Relaxed structures: FeO

In FeO, a fraction x of the Fe atoms was replaced by Ni. Every composition used one cell of 8 atoms with 4 of these sites, and the atoms and the lattice relaxed.

FeO (Fm-3m), spin-polarized, relaxed in PBE (VASP):
{"group": "Fm-3m", "cell": {"a": 4.31}, "sites": [["Fe", "4a", 0, 0, 0], ["O", "4b", 0, 0, 0.5]]}

FeNiO2 (P4/mmm), spin-polarized, relaxed in PBE (VASP):
{"group": "P4/mmm", "cell": {"a": 3.046, "c": 4.213}, "sites": [["Fe", "1a", 0, 0, 0], ["Ni", "1d", 0.5, 0.5, 0.5], ["O", "1b", 0, 0, 0.5], ["O", "1c", 0.5, 0.5, 0]]}

NiO (Fm-3m), spin-polarized, relaxed in PBE (VASP):
{"group": "Fm-3m", "cell": {"a": 4.215}, "sites": [["Ni", "4a", 0, 0, 0], ["O", "4b", 0, 0, 0.5]]}
